Relaxed structures: CuGaO2

In CuGaO2, every Cu atom was replaced by Li, Na or Au. Each began in the structure of CuGaO2, and the atoms and the lattice relaxed within its symmetry.

LiGaO2 (P63/mmc), unstable to distortion according to a learned potential, relaxed in r2SCAN (VASP):
{"group": "P6_3/mmc", "cell": {"a": 2.99, "c": 11.168}, "sites": [["Ga", "2a", 0, 0, 0], ["Li", "2c", "1/3", "2/3", 0.25], ["O", "4f", "1/3", "2/3", 0.092]]}

NaGaO2 (P63/mmc), unstable to distortion according to a learned potential, relaxed in r2SCAN (VASP):
{"group": "P6_3/mmc", "cell": {"a": 3.019, "c": 12.451}, "sites": [["Ga", "2a", 0, 0, 0], ["Na", "2c", "1/3", "2/3", 0.25], ["O", "4f", "1/3", "2/3", 0.082]]}

AuGaO2 (P63/mmc), relaxed in r2SCAN (VASP):
{"group": "P6_3/mmc", "cell": {"a": 3.009, "c": 12.334}, "sites": [["Au", "2c", "1/3", "2/3", 0.25], ["Ga", "2a", 0, 0, 0], ["O", "4f", "1/3", "2/3", 0.0804]]}

NaGaO2 (P63/mmc), held on the lattice of CuGaO2, relaxed in r2SCAN (VASP):
{"group": "P6_3/mmc", "cell": {"a": 2.973, "c": 11.464}, "sites": [["Ga", "2a", 0, 0, 0], ["Na", "2c", "1/3", "2/3", 0.25], ["O", "4f", "1/3", "2/3", 0.0822]]}

NaGaO2 (P63/mmc), held on the lattice of CuGaO2, relaxed in PBEsol (Quantum ESPRESSO):
{"group": "P6_3/mmc", "cell": {"a": 2.967, "c": 11.42}, "sites": [["Ga", "2a", 0, 0, 0], ["Na", "2c", "1/3", "2/3", 0.25], ["O", "4f", "1/3", "2/3", 0.082]]}
